Relaxed structures: WSeTe

Sheets with different numbers of (0001) layers were taken from layered WSeTe, stacked as in the bulk. Each sheet stands free in vacuum, and its atoms and in-plane lattice relaxed.

A sheet of WSeTe (P63mc), 4 layers, relaxed in PBE+D3(BJ):
12
Lattice="3.3889 0 0 -1.6945 2.9349 0 0 0 36.3697" pbc="T T F"
Se 0 1.957 6.463
W 1.694 0.978 8.097
Te 0 1.957 9.982
Se 1.694 0.978 13.107
W 0 1.957 14.739
Te 1.694 0.978 16.622
Se 0 1.957 19.746
W 1.694 0.978 21.378
Te 0 1.957 23.261
Se 1.694 0.978 26.386
W 0 1.957 28.02
Te 1.694 0.978 29.903
